Relaxed structures: Sc4Cu4Hf4AsS15

A second As atom was put on S sites at different distances from the first, in As-doped ScCuHfS4. All runs used one cell of 28 atoms, in which the atoms and the lattice relaxed.

Sc4Cu4Hf4AsS15 (Pm), relaxed in r2SCAN:
{"group": "Pm", "cell": {"a": 7.344, "b": 7.355, "c": 10.466, "beta": 90.2}, "sites": [["As", "1b", 0.2562, 0.5, 0.002], ["Cu", "1a", 0.4994, 0, 0.1213], ["Cu", "1a", 0.9983, 0, 0.3807], ["Cu", "1b", 0.0009, 0.5, 0.6211], ["Cu", "1b", 0.5137, 0.5, 0.8728], ["Hf", "1a", 0.2494, 0, 0.7498], ["Hf", "1a", 0.7517, 0, 0.7486], ["Hf", "1b", 0.2447, 0.5, 0.2518], ["Hf", "1b", 0.7472, 0.5, 0.2525], ["S", "1a", 0.2456, 0, 0.9923], ["S", "1a", 0.2542, 0, 0.5074], ["S", "1a", 0.7438, 0, 0.5067], ["S", "1a", 0.7511, 0, 0.992], ["S", "1b", 0.2566, 0.5, 0.4962], ["S", "1b", 0.7441, 0.5, 0.4938], ["S", "1b", 0.756, 0.5, 0.0083], ["S", "2c", 0.4998, 0.257, 0.2526], ["S", "2c", 0.5011, 0.2406, 0.7465], ["S", "2c", 0.9968, 0.2567, 0.2502], ["S", "2c", 0, 0.242, 0.7513], ["Sc", "2c", 0.4991, 0.2496, 0.4991], ["Sc", "2c", 0.9968, 0.2469, 0.0016]]}

Sc4Cu4Hf4AsS15 (Pm), relaxed in PBEsol:
{"group": "Pm", "cell": {"a": 7.269, "b": 7.252, "c": 10.365, "beta": 90.25}, "sites": [["As", "1b", 0.74, 0.5, 0.9985], ["Cu", "1a", 0.0012, 0, 0.6199], ["Cu", "1a", 0.5006, 0, 0.8783], ["Cu", "1b", 0.4843, 0.5, 0.1299], ["Cu", "1b", 0.9996, 0.5, 0.3783], ["Hf", "1a", 0.2479, 0, 0.2519], ["Hf", "1a", 0.7503, 0, 0.2508], ["Hf", "1b", 0.2529, 0.5, 0.7473], ["Hf", "1b", 0.7559, 0.5, 0.7458], ["S", "1a", 0.2504, 0, 0.007], ["S", "1a", 0.2539, 0, 0.4945], ["S", "1a", 0.7474, 0, 0.4935], ["S", "1a", 0.753, 0, 0.0064], ["S", "1b", 0.2462, 0.5, 0.992], ["S", "1b", 0.2545, 0.5, 0.5051], ["S", "1b", 0.7446, 0.5, 0.5021], ["S", "2c", 0.0035, 0.2542, 0.7498], ["S", "2c", 0.4988, 0.2426, 0.2534], ["S", "2c", 0.5013, 0.2546, 0.7483], ["S", "2c", 0.9996, 0.2452, 0.2482], ["Sc", "2c", 0.0052, 0.2469, 0.9984], ["Sc", "2c", 0.5004, 0.2493, 0.5012]]}

Sc4Cu4Hf4AsS15 (Pm), relaxed in r2SCAN+SOC:
{"group": "Pm", "cell": {"a": 7.342, "b": 7.355, "c": 10.464, "beta": 90.2}, "sites": [["As", "1b", 0.2563, 0.5, 0.0021], ["Cu", "1a", 0.4994, 0, 0.1213], ["Cu", "1a", 0.9983, 0, 0.3807], ["Cu", "1b", 0.0008, 0.5, 0.6211], ["Cu", "1b", 0.5137, 0.5, 0.8727], ["Hf", "1a", 0.2494, 0, 0.7498], ["Hf", "1a", 0.7517, 0, 0.7486], ["Hf", "1b", 0.2447, 0.5, 0.2518], ["Hf", "1b", 0.7472, 0.5, 0.2525], ["S", "1a", 0.2457, 0, 0.9922], ["S", "1a", 0.2542, 0, 0.5075], ["S", "1a", 0.7438, 0, 0.5068], ["S", "1a", 0.7511, 0, 0.9919], ["S", "1b", 0.2565, 0.5, 0.4961], ["S", "1b", 0.7442, 0.5, 0.4937], ["S", "1b", 0.7559, 0.5, 0.0083], ["S", "2c", 0, 0.2419, 0.7513], ["S", "2c", 0.4997, 0.2571, 0.2526], ["S", "2c", 0.5011, 0.2405, 0.7465], ["S", "2c", 0.9968, 0.2567, 0.2503], ["Sc", "2c", 0.499, 0.2497, 0.4991], ["Sc", "2c", 0.9969, 0.2469, 0.0016]]}

Sc2Cu2Hf2AsS7 (P1), close pair, relaxed in r2SCAN:
28
Lattice="-7.3847 0.0905 0.0816 0.0905 -7.4288 0.0752 -0.1165 -0.1074 10.3764" pbc="T T T"
Sc -7.293 -7.227 0.273
As -5.193 -1.436 0.357
Cu -3.59 -5.452 1.281
As -3.911 -0.169 2.18
S -0.115 -3.808 2.588
Hf -1.931 -1.999 2.581
S -0.142 -0.195 2.694
S -3.792 -3.724 2.765
Hf -5.731 -1.986 2.912
Cu -0.025 -5.679 4.007
S -1.98 -1.848 5.121
Sc -3.802 -0.013 5.213
S -1.918 -5.622 5.302
Sc -3.692 -3.749 5.3
S -5.498 -5.603 5.357
S -5.514 -1.9 5.363
Cu -0.106 -1.897 6.475
S -3.692 -7.367 7.848
Hf -1.829 -5.621 7.841
S -0.011 -7.424 7.906
Hf -5.543 -5.575 7.892
S -3.664 -3.825 7.869
S -7.366 -3.745 7.879
Cu -3.629 -1.889 9.114
S -1.795 -5.572 10.37
S -5.608 -5.474 10.392
S -1.734 -1.952 10.411
Sc -7.377 -3.688 10.47

Sc2Cu2Hf2AsS7 (P1), close pair, relaxed in PBEsol:
28
Lattice="-7.3016 0.0912 0.0773 0.0912 -7.3472 0.0771 -0.1103 -0.11 10.2611" pbc="T T T"
Sc 0.073 -7.224 0.195
As -5.132 -1.423 0.341
Cu -3.54 -5.377 1.257
As -3.868 -0.152 2.157
S -0.118 -3.791 2.556
Hf -1.897 -1.995 2.562
S -3.759 -3.701 2.736
S -0.144 -0.187 2.673
Hf -5.666 -1.969 2.89
Cu -0.017 -5.609 3.95
S -1.943 -1.83 5.082
Sc -3.749 -0.012 5.138
S -1.88 -5.56 5.229
Sc -3.649 -3.708 5.249
S -5.439 -5.546 5.282
S -5.45 -1.881 5.327
Cu -0.1 -1.882 6.414
Hf -1.802 -5.562 7.749
S -0.011 -7.368 7.828
S -3.65 -7.307 7.759
Hf -5.474 -5.522 7.798
S -3.62 -3.775 7.796
S -7.278 -3.693 7.777
Cu -3.572 -1.853 8.987
S -1.774 -5.497 10.268
S -5.534 -5.427 10.288
Sc -7.274 -3.632 10.341
S -1.73 -1.929 10.293

Sc2Cu2Hf2AsS7 (P1), close pair, relaxed in r2SCAN+SOC:
28
Lattice="-7.3834 0.0915 0.0821 0.0915 -7.4285 0.0756 -0.1172 -0.108 10.3742" pbc="T T T"
S -1.618 -1.845 0.037
Sc -7.291 -7.225 0.274
As -5.193 -1.434 0.357
Cu -3.589 -5.45 1.281
As -3.908 -0.167 2.181
S -0.113 -3.806 2.589
Hf -1.93 -1.998 2.582
S -0.141 -0.195 2.694
S -3.79 -3.721 2.763
Hf -5.729 -1.982 2.91
Cu -0.025 -5.676 4.006
S -1.98 -1.849 5.121
Sc -3.803 -0.014 5.213
S -1.918 -5.623 5.3
Sc -3.692 -3.75 5.298
S -5.497 -5.604 5.358
S -5.515 -1.901 5.36
Cu -0.106 -1.899 6.475
S -3.692 -7.366 7.848
Hf -1.828 -5.622 7.839
S -0.011 -7.424 7.904
Hf -5.541 -5.575 7.891
S -3.663 -3.826 7.867
S -7.364 -3.746 7.878
Cu -3.63 -1.891 9.113
S -1.795 -5.571 10.367
S -5.607 -5.474 10.39
Sc -7.375 -3.686 10.468

Sc2Cu2Hf2AsS7 (P21/m), middle pair, relaxed in r2SCAN:
{"group": "P2_1/m", "cell": {"a": 7.367, "b": 7.351, "c": 10.517, "beta": 90.52}, "sites": [["As", "2e", 0.2613, 0.25, 0.0034], ["Cu", "2e", 0.0015, 0.25, 0.6201], ["Cu", "2e", 0.4876, 0.75, 0.1282], ["Hf", "2e", 0.2436, 0.25, 0.2561], ["Hf", "2e", 0.2513, 0.75, 0.7478], ["S", "2e", 0.2444, 0.75, 0.991], ["S", "2e", 0.2553, 0.75, 0.5071], ["S", "2e", 0.257, 0.25, 0.4977], ["S", "4f", 0.0036, 0.5075, 0.7504], ["S", "4f", 0.4965, 0.0096, 0.2545], ["Sc", "2a", 0, 0, 0], ["Sc", "2d", 0.5, 0, 0.5]]}

Sc2Cu2Hf2AsS7 (P21/m), middle pair, relaxed in PBEsol:
{"group": "P2_1/m", "cell": {"a": 7.285, "b": 7.272, "c": 10.394, "beta": 90.74}, "sites": [["As", "2e", 0.2366, 0.75, 0.4976], ["Cu", "2e", 0.0147, 0.25, 0.3693], ["Cu", "2e", 0.4988, 0.75, 0.8788], ["Hf", "2e", 0.2484, 0.25, 0.7525], ["Hf", "2e", 0.2573, 0.75, 0.2425], ["S", "2e", 0.2444, 0.75, 0.0005], ["S", "2e", 0.2457, 0.25, 0.9944], ["S", "2e", 0.2546, 0.25, 0.5081], ["S", "4f", 0.0044, 0.5083, 0.2466], ["S", "4f", 0.4955, 0.0049, 0.7496], ["Sc", "2a", 0, 0, 0], ["Sc", "2d", 0.5, 0, 0.5]]}

Sc2Cu2Hf2AsS7 (P21/m), middle pair, relaxed in r2SCAN+SOC:
{"group": "P2_1/m", "cell": {"a": 7.365, "b": 7.351, "c": 10.515, "beta": 90.52}, "sites": [["As", "2e", 0.2613, 0.25, 0.0034], ["Cu", "2e", 0.0014, 0.25, 0.6202], ["Cu", "2e", 0.4874, 0.75, 0.1283], ["Hf", "2e", 0.2437, 0.25, 0.256], ["Hf", "2e", 0.2512, 0.75, 0.7478], ["S", "2e", 0.2444, 0.75, 0.991], ["S", "2e", 0.2552, 0.75, 0.5071], ["S", "2e", 0.2569, 0.25, 0.4976], ["S", "4f", 0.0036, 0.5076, 0.7504], ["S", "4f", 0.4965, 0.0097, 0.2544], ["Sc", "2a", 0, 0, 0], ["Sc", "2d", 0.5, 0, 0.5]]}

Sc2Cu2Hf2AsS7 (Pmc21), far pair, relaxed in r2SCAN:
{"group": "Pmc2_1", "cell": {"a": 7.316, "b": 10.538, "c": 7.389}, "sites": [["As", "2b", 0.5, 0.2474, 0.759], ["Cu", "2a", 0, 0.1302, 0.9982], ["Cu", "2b", 0.5, 0.3771, 0.0134], ["Hf", "2a", 0, 0.4987, 0.7505], ["Hf", "2b", 0.5, 0.0009, 0.242], ["S", "2a", 0, 0.2578, 0.7456], ["S", "2a", 0, 0.259, 0.25], ["S", "2b", 0.5, 0.2447, 0.2569], ["S", "4c", 0.2403, 0.4958, 0.5011], ["S", "4c", 0.2562, 0.0023, 0.4966], ["Sc", "4c", 0.2471, 0.2482, 0.4945]]}

Sc2Cu2Hf2AsS7 (Pmc21), far pair, relaxed in PBEsol:
{"group": "Pmc2_1", "cell": {"a": 7.221, "b": 10.431, "c": 7.311}, "sites": [["As", "2b", 0.5, 0.2488, 0.7609], ["Cu", "2a", 0, 0.1296, 0.9982], ["Cu", "2b", 0.5, 0.3796, 0.0161], ["Hf", "2a", 0, 0.4989, 0.7511], ["Hf", "2b", 0.5, 0.0019, 0.2416], ["S", "2a", 0, 0.2564, 0.7473], ["S", "2a", 0, 0.2578, 0.2481], ["S", "2b", 0.5, 0.2453, 0.2552], ["S", "4c", 0.2427, 0.4954, 0.5013], ["S", "4c", 0.2542, 0.0014, 0.4956], ["Sc", "4c", 0.2463, 0.2478, 0.4938]]}

Sc2Cu2Hf2AsS7 (Pmc21), far pair, relaxed in r2SCAN+SOC:
{"group": "Pmc2_1", "cell": {"a": 7.318, "b": 10.534, "c": 7.386}, "sites": [["As", "2b", 0.5, 0.2475, 0.7589], ["Cu", "2a", 0, 0.1301, 0.9982], ["Cu", "2b", 0.5, 0.3772, 0.0134], ["Hf", "2a", 0, 0.4987, 0.7506], ["Hf", "2b", 0.5, 0.0009, 0.2421], ["S", "2a", 0, 0.2578, 0.7456], ["S", "2a", 0, 0.259, 0.2499], ["S", "2b", 0.5, 0.2447, 0.2568], ["S", "4c", 0.2402, 0.4958, 0.5011], ["S", "4c", 0.2563, 0.0022, 0.4967], ["Sc", "4c", 0.247, 0.2482, 0.4945]]}
